Relaxed structures: Pb3Sn3Se2Te4

In Pb3Sn3Se2Te4, one Pb atom in 9 (site 3 of 3) was replaced by Na or Sb. All runs used one cell of 36 atoms, in which the atoms and the lattice relaxed.

Pb3Sn3Se2Te4 (Cm), relaxed in HSE06:
{"group": "Cm", "cell": {"a": 15.001, "b": 4.473, "c": 12.706, "beta": 116.28}, "sites": [["Pb", "2a", 0.1631, 0.5, 0.5794], ["Pb", "2a", 0.1727, 0.5, 0.0993], ["Pb", "2a", 0.3155, 0, 0.41], ["Se", "2a", 0.1592, 0.5, 0.3271], ["Se", "2a", 0.3472, 0, 0.1618], ["Sn", "2a", 0.0007, 0, 0.7535], ["Sn", "2a", 0.3328, 0, 0.934], ["Sn", "2a", 0.495, 0.5, 0.2492], ["Te", "2a", 0.008, 0, 0.9964], ["Te", "2a", 0.173, 0.5, 0.8347], ["Te", "2a", 0.3394, 0, 0.6658], ["Te", "2a", 0.4933, 0.5, 0.489]]}

Na substituting for Pb (site 3 of 3) in Pb3Sn3Se2Te4 (Cm), 1 in 9, relaxed in r2SCAN (doubtful: the k-mesh, or the interpolation on it, may be too coarse):
36
Lattice="7.5159 -6.6861 -0.0778 7.5159 6.6861 -0.0778 -5.5864 0 11.4433" pbc="T T T"
Te 14.875 0 -0.138
Te 7.4 -2.238 -0.033
Te 7.4 2.238 -0.033
Sn 2.179 -2.205 0.74
Sn 9.672 0 0.661
Sn 2.179 2.205 0.74
Te 11.503 -2.232 1.764
Te 3.988 0 1.844
Te 11.503 2.232 1.764
Sn 6.139 -2.219 2.752
Sn -1.35 0 2.817
Sn 6.139 2.219 2.752
Te 8.031 -4.467 3.707
Te 8.071 0 3.718
Te 8.031 4.467 3.707
Pb 2.741 -4.412 4.784
Na 2.641 0 4.836
Pb 2.741 4.412 4.784
Te 4.785 -2.203 5.764
Te -2.794 0 5.831
Te 4.785 2.203 5.764
Pb -0.566 -2.287 6.698
Pb 7.029 0 6.665
Pb -0.566 2.287 6.698
Se 1.353 -4.422 7.643
Se 1.353 4.422 7.643
Se 1.465 0 7.654
Sn 3.324 -2.085 8.45
Sn 3.324 2.085 8.45
Sn -4.04 0 8.628
Se 5.124 -4.51 9.503
Se 5.119 0 9.486
Se 5.124 4.51 9.503
Pb 7.43 -2.267 10.158
Pb 7.43 2.267 10.158
Pb -0.201 0 10.308

Na substituting for Pb (site 3 of 3) in Pb3Sn3Se2Te4 (Cm), 1 in 9, relaxed in PBEsol:
36
Lattice="7.3541 -6.5848 -0.0444 7.3541 6.5848 -0.0444 -5.4171 0 11.2709" pbc="T T T"
Te 7.291 -2.21 -0.044
Te 7.291 2.21 -0.044
Sn 9.372 0 0.746
Sn 2.05 -2.168 0.789
Sn 2.05 2.168 0.789
Te 11.302 -2.19 1.785
Te 11.302 2.19 1.785
Te 3.94 0 1.856
Sn 13.331 0 2.695
Sn 5.974 -2.2 2.778
Sn 5.974 2.2 2.778
Te 7.937 -4.411 3.635
Te 7.937 4.411 3.635
Te 7.974 0 3.656
Pb 2.625 -4.344 4.764
Na 2.625 0 4.823
Pb 2.625 4.344 4.764
Te 4.78 -2.186 5.658
Te -2.626 0 5.686
Te 4.78 2.186 5.658
Pb -0.518 -2.195 6.645
Pb -0.518 2.195 6.645
Pb 6.827 0 6.66
Se 1.452 -4.389 7.569
Se 1.47 0 7.588
Se 1.452 4.389 7.569
Sn 3.288 -2.134 8.384
Sn 3.288 2.134 8.384
Sn -4.022 0 8.46
Se 5.11 -4.394 9.347
Se 5.11 4.394 9.347
Se 5.132 0 9.354
Pb 7.179 -2.227 10.083
Pb 7.179 2.227 10.083
Pb -0.204 0 10.168
Te 9.193 0 11.166

Na substituting for Pb (site 3 of 3) in Pb3Sn3Se2Te4 (Cm), 1 in 9, relaxed in HSE06:
36
Lattice="7.4721 -6.6736 -0.0104 7.4721 6.6736 -0.0104 -5.4522 0 11.3471" pbc="T T T"
Te 7.387 -2.239 0.012
Te 7.387 2.239 0.012
Sn 2.161 -2.199 0.786
Sn 9.609 0 0.765
Sn 2.161 2.199 0.786
Te 11.477 -2.23 1.842
Te 11.477 2.23 1.842
Te 3.996 0 1.872
Sn 6.119 -2.224 2.826
Sn -1.332 0 2.838
Sn 6.119 2.224 2.826
Te 8.044 -4.46 3.724
Te 8.044 4.46 3.724
Te 8.079 0 3.754
Pb 2.724 -4.408 4.823
Na 2.671 0 4.843
Pb 2.724 4.408 4.823
Te 4.826 -2.205 5.748
Te -2.699 0 5.721
Te 4.826 2.205 5.748
Pb -0.533 -2.283 6.683
Pb 7.007 0 6.707
Pb -0.533 2.283 6.683
Se 1.423 -4.399 7.596
Se 1.531 0 7.627
Se 1.423 4.399 7.596
Sn 3.348 -2.082 8.47
Sn 3.348 2.082 8.47
Sn -3.942 0 8.578
Se 5.219 -4.52 9.476
Se 5.199 0 9.473
Se 5.219 4.52 9.476
Pb 7.439 -2.26 10.231
Pb 7.439 2.26 10.231
Pb -0.117 0 10.295
Te 9.367 0 11.315

Sb substituting for Pb (site 3 of 3) in Pb3Sn3Se2Te4 (Cm), 1 in 9, relaxed in r2SCAN (doubtful: the k-mesh, or the interpolation on it, may be too coarse):
36
Lattice="7.4249 -6.6852 0.0209 7.4249 6.6852 0.0209 -5.3653 0 11.7094" pbc="T T T"
Te 7.41 -2.229 0.12
Te -0.038 0 0.088
Te 7.41 2.229 0.12
Sn 9.455 -4.433 0.685
Sn 9.492 0 0.714
Sn 9.455 4.433 0.685
Te 4.091 -4.447 2.016
Te 4.091 4.447 2.016
Te 4.075 0 2.113
Sn 6.03 -2.206 2.822
Sn 13.448 0 2.816
Sn 6.03 2.206 2.822
Te 0.738 -2.144 4.043
Te 8.116 0 4.008
Te 0.738 2.144 4.043
Pb 10.144 -2.226 4.878
Sb 2.549 0 4.884
Pb 10.144 2.226 4.878
Te 4.819 -2.202 6.054
Te -2.585 0 6.053
Te 4.819 2.202 6.054
Pb -0.557 -2.243 6.903
Pb 6.891 0 6.862
Pb -0.557 2.243 6.903
Se 1.571 -4.458 7.986
Se 1.496 0 7.995
Se 1.571 4.458 7.986
Sn 3.308 -2.193 8.696
Sn 10.778 0 8.735
Sn 3.308 2.193 8.696
Se 5.334 -4.441 9.901
Se 5.349 0 9.912
Se 5.334 4.441 9.901
Pb 7.337 -2.223 10.494
Pb 7.337 2.223 10.494
Pb -0.168 0 10.58

Sb substituting for Pb (site 3 of 3) in Pb3Sn3Se2Te4 (Cm), 1 in 9, relaxed in PBEsol:
36
Lattice="7.3607 -6.6125 -0.0629 7.3607 6.6125 -0.0629 -5.4501 0 11.3076" pbc="T T T"
Sn 9.337 -4.387 0.701
Sn 9.382 0 0.72
Sn 9.337 4.387 0.701
Te 11.344 -2.21 1.775
Te 11.344 2.21 1.775
Te 3.988 0 1.884
Sn 5.965 -2.2 2.741
Sn 13.305 0 2.681
Sn 5.965 2.2 2.741
Te 7.976 0 3.644
Te 0.669 -2.141 3.765
Te 0.669 2.141 3.765
Sb 2.57 0 4.744
Pb 2.632 -4.421 4.785
Pb 2.632 4.421 4.785
Te 4.711 -2.137 5.618
Te 4.711 2.137 5.618
Te -2.576 0 5.73
Pb -0.585 -2.247 6.738
Pb 6.83 0 6.658
Pb -0.585 2.247 6.738
Se 1.447 0 7.409
Se 1.449 -4.418 7.59
Se 1.449 4.418 7.59
Sn 3.283 -2.19 8.408
Sn 3.283 2.19 8.408
Sn -4.086 0 8.485
Se 5.124 0 9.348
Se 5.112 -4.392 9.366
Se 5.112 4.392 9.366
Pb 7.135 -2.197 10.098
Pb -0.256 0 10.124
Pb 7.135 2.197 10.098
Te 1.847 -2.191 11.229
Te 9.21 0 11.178
Te 1.847 2.191 11.229

Sb substituting for Pb (site 3 of 3) in Pb3Sn3Se2Te4 (Cm), 1 in 9, relaxed in HSE06:
36
Lattice="7.4577 -6.6807 -0.0232 7.4577 6.6807 -0.0232 -5.4578 0 11.4132" pbc="T T T"
Te 7.404 -2.229 0.018
Te 14.853 0 -0.002
Te 7.404 2.229 0.018
Sn 9.502 -4.421 0.689
Sn 9.537 0 0.708
Sn 9.502 4.421 0.689
Te 4.049 -4.444 1.9
Te 4.049 4.444 1.9
Te 4.075 0 1.996
Sn 13.489 0 2.743
Sn 6.065 -2.222 2.78
Sn 6.065 2.222 2.78
Te 8.109 0 3.794
Te 0.708 -2.131 3.881
Te 0.708 2.131 3.881
Pb 2.684 -4.455 4.805
Sb 2.612 0 4.752
Pb 2.684 4.455 4.805
Te 4.802 -2.177 5.765
Te -2.623 0 5.826
Te 4.802 2.177 5.765
Pb -0.581 -2.253 6.743
Pb 6.925 0 6.689
Pb -0.581 2.253 6.743
Se 1.512 0 7.574
Se 1.507 -4.459 7.7
Se 1.507 4.459 7.7
Sn 3.326 -2.183 8.472
Sn 10.794 0 8.487
Sn 3.326 2.183 8.472
Se 5.247 0 9.549
Se 5.259 -4.455 9.566
Se 5.259 4.455 9.566
Pb 7.321 -2.222 10.245
Pb -0.199 0 10.241
Pb 7.321 2.222 10.245
